Computed properties of MnFeSSe (Pmm2)

The starting structure is that of FeSe (P4/nmm), with 1/2 of the Se replaced by S and 1/2 of the Fe replaced by Mn in one ordered arrangement. Under rVV10, the cell relaxed in another spin state than its last run found. The relaxed state has a net moment of 1.5 μB per cell, against 1.3, and lies 0.101 eV per cell higher. The last rVV10 run on this cell left a force of 0.41 eV/Å and a stress of 7.7 GPa, so it isn't at rest in the electronic state that this run found. That state may be a false one, with values that are far off.

How was it computed?
Structure relaxed by rVV10 in the program VASP. Also run on that structure: the hybrid HSEsol (our DFT code) and r2SCAN (our DFT code).

Computing times, on virtual CPUs of a shared Intel Xeon (Granite Rapids) server
Method | k-points | One run
rVV10 (VASP) | 10×10×7 | not given
r2SCAN (our DFT code) | 10×10×7 | 4.5 min on 2 CPUs
HSEsol (our DFT code) | 6×6×4 | 18 min on 2 CPUs
One run is the wall time to compute the 4-atom cell from scratch, at fixed geometry with those k-points, plus any analysis of its bands, orbitals and charges, which differs between methods.

The Fermi velocity is from interpolated bands, which at times puts it 10 to 20% too low. The density of states is a broadened average over interpolated bands, and can be 20% or more from the value at the Fermi level itself. The spins were started parallel, and another order may lie lower. The geometry comes from the rVV10 functional, which tends to make lattice constants too large, by up to about 3%.

Where are the atoms?
The crystal is orthorhombic (Pmm2). Its primitive cell in JSON:
{"lattice_angstrom": [[3.6158, 0.0, 0.0], [0.0, 3.5946, 0.0], [0.0, 0.0, 5.4984]], "species": ["S", "Mn", "Fe", "Se"], "fractional": [[0.5, 0.0, 0.2493], [0.5, 0.5, 0.0102], [0.0, 0.0, 0.0107], [0.0, 0.5, 0.7298]]}

What does the calculation predict?
Property | Method and value
Spin moment per atom (μB) | HSEsol gives 1.74, r2SCAN gives 0.98
Density of states at E_F (states/eV per atom) | r2SCAN gives 0.56
Mean Fermi velocity (10⁵ m/s) | r2SCAN gives 3.4

Local-orbital vdW-DF-cx in the program SIESTA disagrees on the density of states at E_F, giving 0.98 states/eV per atom. rVV10 in our DFT code has no result, as it didn't converge within the allowed steps.